Relaxed structures: MgCdZn2Te4

Biaxial strain was applied to MgCdZn2Te4 in the (001) plane. Positive strain is tensile. Indices refer to the conventional cell of the ordered crystal (Cm). The atoms and the rest of the lattice relaxed, so that the only stress is the imposed one.

MgCdZn2Te4 (Cm), +0.75% biaxial strain in the (001) plane, relaxed in PBE (VASP):
{"group": "Cm", "cell": {"a": 15.021, "b": 4.528, "c": 7.788, "beta": 100.29}, "sites": [["Cd", "2a", 0.0009, 0, 0.0022], ["Mg", "2a", 0.2475, 0, 0.7459], ["Te", "2a", 0.0566, 0, 0.6702], ["Te", "2a", 0.0709, 0.5, 0.2047], ["Te", "2a", 0.3071, 0.5, 0.946], ["Te", "2a", 0.3159, 0, 0.4296], ["Zn", "2a", 0.2531, 0.5, 0.2564], ["Zn", "2a", 0.498, 0, 0.4951]]}

MgCdZn2Te4 (Cm), +1.5% biaxial strain in the (001) plane, relaxed in PBE (VASP):
{"group": "Cm", "cell": {"a": 15.133, "b": 4.562, "c": 7.743, "beta": 100.77}, "sites": [["Cd", "2a", 0.0006, 0, 0.0029], ["Mg", "2a", 0.2471, 0, 0.7459], ["Te", "2a", 0.0566, 0, 0.6701], ["Te", "2a", 0.0712, 0.5, 0.2047], ["Te", "2a", 0.3074, 0.5, 0.9453], ["Te", "2a", 0.3161, 0, 0.4294], ["Zn", "2a", 0.2531, 0.5, 0.2563], ["Zn", "2a", 0.4979, 0, 0.4954]]}

MgCdZn2Te4 (Cm), +2.25% biaxial strain in the (001) plane, relaxed in PBE (VASP):
{"group": "Cm", "cell": {"a": 15.245, "b": 4.596, "c": 7.697, "beta": 101.26}, "sites": [["Cd", "2a", 0.0004, 0, 0.0036], ["Mg", "2a", 0.2467, 0, 0.7458], ["Te", "2a", 0.0566, 0, 0.67], ["Te", "2a", 0.0714, 0.5, 0.2047], ["Te", "2a", 0.3076, 0.5, 0.9446], ["Te", "2a", 0.3164, 0, 0.4293], ["Zn", "2a", 0.2531, 0.5, 0.2563], ["Zn", "2a", 0.4978, 0, 0.4957]]}

MgCdZn2Te4 (Cm), +2.25% biaxial strain in the (001) plane, other dimensions held, relaxed in PBE (VASP):
{"group": "Cm", "cell": {"a": 15.245, "b": 4.596, "c": 7.84, "beta": 100.04}, "sites": [["Cd", "2a", 0.001, 0, 0.0036], ["Mg", "2a", 0.247, 0, 0.7464], ["Te", "2a", 0.0565, 0, 0.6702], ["Te", "2a", 0.071, 0.5, 0.2044], ["Te", "2a", 0.3077, 0.5, 0.9451], ["Te", "2a", 0.3159, 0, 0.4289], ["Zn", "2a", 0.2531, 0.5, 0.2556], ["Zn", "2a", 0.4977, 0, 0.4957]]}
